Relaxed structures: Al4CN2S

In Al4CN2S, a fraction x of the C atoms was replaced by Si. Every composition used one cell of 16 atoms with 2 of these sites, and the atoms and the lattice relaxed.

Al4CN2S (I-42m), relaxed in r2SCAN (VASP):
{"group": "I-42m", "cell": {"a": 4.683, "c": 9.178}, "sites": [["Al", "8i", 0.2173, 0.2173, 0.6388], ["C", "2b", 0, 0, 0.5], ["N", "4d", 0, 0.5, 0.25], ["S", "2a", 0, 0, 0]]}

Al8SiCN4S2 (Amm2), relaxed in PBEsol (Quantum ESPRESSO):
{"group": "Amm2", "cell": {"a": 6.849, "b": 6.714, "c": 9.577}, "sites": [["Al", "4c", 0.2555, 0, 0.8428], ["Al", "4c", 0.2878, 0, 0.3622], ["Al", "4d", 0, 0.2432, 0.1678], ["Al", "4e", 0.5, 0.2209, 0.6324], ["C", "2b", 0.5, 0, 0.4994], ["N", "8f", 0.265, 0.2472, 0.2486], ["S", "2a", 0, 0, 0.4997], ["S", "2b", 0.5, 0, 0.9999], ["Si", "2a", 0, 0, 0.996]]}

Al4SiN2S (Fmm2), relaxed in r2SCAN (VASP):
{"group": "Fmm2", "cell": {"a": 6.966, "b": 6.974, "c": 9.924}, "sites": [["Al", "8c", 0, 0.2483, 0.8453], ["Al", "8d", 0.2483, 0, 0.1548], ["N", "8b", 0.25, 0.25, 0.25], ["S", "4a", 0, 0, 0.5], ["Si", "4a", 0, 0, 0.9998]]}

Al4SiN2S (Fmm2), relaxed in PBEsol (Quantum ESPRESSO):
{"group": "Fmm2", "cell": {"a": 6.955, "b": 6.962, "c": 9.949}, "sites": [["Al", "8c", 0, 0.2492, 0.844], ["Al", "8d", 0.2491, 0, 0.1561], ["N", "8b", 0.25, 0.25, 0.2499], ["S", "4a", 0, 0, 0.5], ["Si", "4a", 0, 0, 0.9998]]}
